Relaxed structures: Au2SbF8

Sheets with different numbers of layers were taken from layered Au2SbF8, stacked as in the bulk. Each sheet stands free in vacuum, and its atoms and in-plane lattice relaxed.

A sheet of Au2SbF8 (C2/m), 1 layer, relaxed in rev-vdW-DF2 (Quantum ESPRESSO):
11
Lattice="7.7256 -0.2657 0 -1.7385 5.1555 0 0 0 15.6523" pbc="T T F"
F 0.277 1.481 6.675
F 4.822 1.626 6.717
F -0.621 4.145 6.675
F 4.339 4.334 6.774
Sb 0 0 7.826
Au 3.309 1.116 7.784
Au 2.679 3.774 7.868
F 1.648 0.556 8.879
F 1.165 3.264 8.935
F 6.608 0.745 8.977
F 5.71 3.409 8.977

A sheet of Au2SbF8 (C2/m), 2 layers, relaxed in rev-vdW-DF2 (Quantum ESPRESSO):
22
Lattice="7.9427 -0.1889 0 -1.7364 5.1491 0 0 0 19.4943" pbc="T T F"
F 0.784 1.66 6.357
F -0.107 4.303 6.357
F 5.638 1.901 6.582
F 5.11 4.591 6.623
Au 4.041 1.363 7.504
Sb 0.608 0.205 7.552
Au 3.395 4.012 7.611
F 2.321 0.783 8.468
F 1.782 3.468 8.491
F -0.416 1.231 8.788
F -1.322 3.918 8.788
F 4.745 0.229 10.706
F 3.915 2.691 10.706
F 2.008 0.677 11.027
F 0.811 3.141 11.003
Sb 3.721 1.255 11.942
Au -0.802 2.597 11.884
Au 0.288 0.097 11.99
F 5.426 1.83 12.871
F 4.898 4.519 12.912
F 2.7 2.306 13.137
F 1.809 4.949 13.137
